Relaxed structures: Pd3Sn

In Pd3Sn, one Pd atom in 24 was replaced by Zr, Rh or Hf. All runs used one cell of 32 atoms, in which the atoms and the lattice relaxed.

Zr substituting for Pd in Pd3Sn (Pm-3m), 1 in 24, relaxed in r2SCAN (VASP):
{"group": "P4/mmm", "cell": {"a": 8.102, "c": 7.968}, "sites": [["Pd", "1b", 0, 0, 0.5], ["Pd", "1c", 0.5, 0.5, 0], ["Pd", "1d", 0.5, 0.5, 0.5], ["Pd", "2e", 0, 0.5, 0.5], ["Pd", "2f", 0, 0.5, 0], ["Pd", "8s", 0, 0.2501, 0.2419], ["Pd", "8t", 0.2488, 0.5, 0.2558], ["Sn", "4j", 0.2645, 0.2645, 0], ["Sn", "4k", 0.2468, 0.2468, 0.5], ["Zr", "1a", 0, 0, 0]]}

Zr substituting for Pd in Pd3Sn (Pm-3m), 1 in 24, relaxed in PBEsol (VASP):
{"group": "P4/mmm", "cell": {"a": 8.036, "c": 7.901}, "sites": [["Pd", "1b", 0, 0, 0.5], ["Pd", "1c", 0.5, 0.5, 0], ["Pd", "1d", 0.5, 0.5, 0.5], ["Pd", "2e", 0, 0.5, 0.5], ["Pd", "2f", 0, 0.5, 0], ["Pd", "8s", 0, 0.2504, 0.2435], ["Pd", "8t", 0.2489, 0.5, 0.2556], ["Sn", "4j", 0.2635, 0.2635, 0], ["Sn", "4k", 0.2471, 0.2471, 0.5], ["Zr", "1a", 0, 0, 0]]}

Rh substituting for Pd in Pd3Sn (Pm-3m), 1 in 24, relaxed in r2SCAN (VASP):
{"group": "P4/mmm", "cell": {"a": 7.995, "c": 8.038}, "sites": [["Pd", "1b", 0, 0, 0.5], ["Pd", "1c", 0.5, 0.5, 0], ["Pd", "1d", 0.5, 0.5, 0.5], ["Pd", "2e", 0, 0.5, 0.5], ["Pd", "2f", 0, 0.5, 0], ["Pd", "8s", 0, 0.2495, 0.2511], ["Pd", "8t", 0.25, 0.5, 0.249], ["Rh", "1a", 0, 0, 0], ["Sn", "4j", 0.2468, 0.2468, 0], ["Sn", "4k", 0.2508, 0.2508, 0.5]]}

Rh substituting for Pd in Pd3Sn (Pm-3m), 1 in 24, relaxed in PBEsol (VASP):
{"group": "P4/mmm", "cell": {"a": 7.932, "c": 7.972}, "sites": [["Pd", "1b", 0, 0, 0.5], ["Pd", "1c", 0.5, 0.5, 0], ["Pd", "1d", 0.5, 0.5, 0.5], ["Pd", "2e", 0, 0.5, 0.5], ["Pd", "2f", 0, 0.5, 0], ["Pd", "8s", 0, 0.2495, 0.251], ["Pd", "8t", 0.2499, 0.5, 0.2491], ["Rh", "1a", 0, 0, 0], ["Sn", "4j", 0.2473, 0.2473, 0], ["Sn", "4k", 0.2507, 0.2507, 0.5]]}

Hf substituting for Pd in Pd3Sn (Pm-3m), 1 in 24, relaxed in r2SCAN (VASP):
{"group": "P4/mmm", "cell": {"a": 8.099, "c": 7.956}, "sites": [["Hf", "1a", 0, 0, 0], ["Pd", "1b", 0, 0, 0.5], ["Pd", "1c", 0.5, 0.5, 0], ["Pd", "1d", 0.5, 0.5, 0.5], ["Pd", "2e", 0, 0.5, 0.5], ["Pd", "2f", 0, 0.5, 0], ["Pd", "8s", 0, 0.2488, 0.2396], ["Pd", "8t", 0.2486, 0.5, 0.256], ["Sn", "4j", 0.2645, 0.2645, 0], ["Sn", "4k", 0.2466, 0.2466, 0.5]]}

Hf substituting for Pd in Pd3Sn (Pm-3m), 1 in 24, relaxed in PBEsol (VASP):
{"group": "P4/mmm", "cell": {"a": 8.032, "c": 7.897}, "sites": [["Hf", "1a", 0, 0, 0], ["Pd", "1b", 0, 0, 0.5], ["Pd", "1c", 0.5, 0.5, 0], ["Pd", "1d", 0.5, 0.5, 0.5], ["Pd", "2e", 0, 0.5, 0.5], ["Pd", "2f", 0, 0.5, 0], ["Pd", "8s", 0, 0.2494, 0.2407], ["Pd", "8t", 0.2487, 0.5, 0.2558], ["Sn", "4j", 0.264, 0.264, 0], ["Sn", "4k", 0.2468, 0.2468, 0.5]]}
